Nb2VCo9 (P63mc)

The starting structure is that of NbCo3 (P63mc), with the Nb on one of its sites replaced by V.

VASP relaxed the atoms and the lattice in PBE, with PBE PAW potentials (V_pv, Co, Nb_pv), a 520 eV cutoff, Gaussian smearing of 0.1 eV and 7×7×2 k-points along the computed cell's own vectors. The spins are collinear and spin–orbit coupling is left out, so no moment has an orbital part. An atom's moment is the part within a sphere round it, so the atoms' moments needn't add up to the cell's. In a test, such moments on V to Ni lay typically 0.2 to 0.4 μB from measured ordered moments.

Computing times, on virtual CPUs of a shared server
Method | k-points | Work | Runs | Total CPU time
PBE (VASP) | 7×7×2 | 1 cell of 24 atoms, relaxed | 2 | 2.5 h
A total includes any relaxation, mostly from another method's geometry, and further runs for band edges, spin states, other properties or references, whose cells and meshes can differ.

The PBE formation energy is against the pure elements, each relaxed by the same method, and has no fitted corrections. In a test on known compounds, such values lay typically 0.05 eV per atom from measured enthalpies, and over 0.18 in one case of ten. It doesn't show whether the crystal is stable against other compounds.

Property | Method and value
Net spin moment of the 24-atom cell | PBE gives 12.36 μB
Formation energy | PBE gives −0.052 eV/atom
Volume | PBE gives 12.09 Å³ per atom

In PBE the state given has antiparallel spins that don't cancel, and no gap or one of under 0.1 eV. Its spins started with sizes of 2.5 μB on V and 2.5 μB on Co. The crystal was relaxed from a start with parallel spins. No other order was tried, so the true one is left open. The relaxation kept the symmetry of the atoms and their starting spins. Any distortions of under 0.02 Å were then averaged out.

The crystal is hexagonal (P63mc). Its 24-atom cell in JSON:
{"lattice_angstrom": [[4.6815, 0.0, 0.0], [-2.3407, 4.0543, 0.0], [0.0, 0.0, 15.2902]], "species": ["V", "V", "Co", "Co", "Co", "Co", "Co", "Co", "Co", "Co", "Co", "Co", "Co", "Co", "Co", "Co", "Co", "Co", "Co", "Co", "Nb", "Nb", "Nb", "Nb"], "fractional": [[0.0, 0.0, 0.8985], [0.0, 0.0, 0.3985], [0.9989, 0.4995, 0.497], [0.1636, 0.3273, 0.2521], [0.3333, 0.6667, 0.8527], [0.1636, 0.8364, 0.2521], [0.8364, 0.6727, 0.7521], [0.3333, 0.6667, 0.3726], [0.8364, 0.1636, 0.7521], [0.5005, 0.4995, 0.497], [0.6727, 0.8364, 0.2521], [0.0011, 0.5005, 0.997], [0.6667, 0.3333, 0.3527], [0.6667, 0.3333, 0.6246], [0.3273, 0.1636, 0.7521], [0.5005, 0.0011, 0.497], [0.3333, 0.6667, 0.1246], [0.4995, 0.5005, 0.997], [0.6667, 0.3333, 0.8726], [0.4995, 0.9989, 0.997], [0.6667, 0.3333, 0.1704], [0.0, 0.0, 0.084], [0.3333, 0.6667, 0.6704], [0.0, 0.0, 0.584]]}

Spin moments in μB, in the same order of atoms:
PBE: −0.89 −0.89 0.74 0.78 1.51 0.78 0.78 1.18 0.78 0.74 0.78 0.74 1.51 0.70 0.78 0.74 0.70 0.74 1.18 0.74 −0.34 −0.29 −0.34 −0.29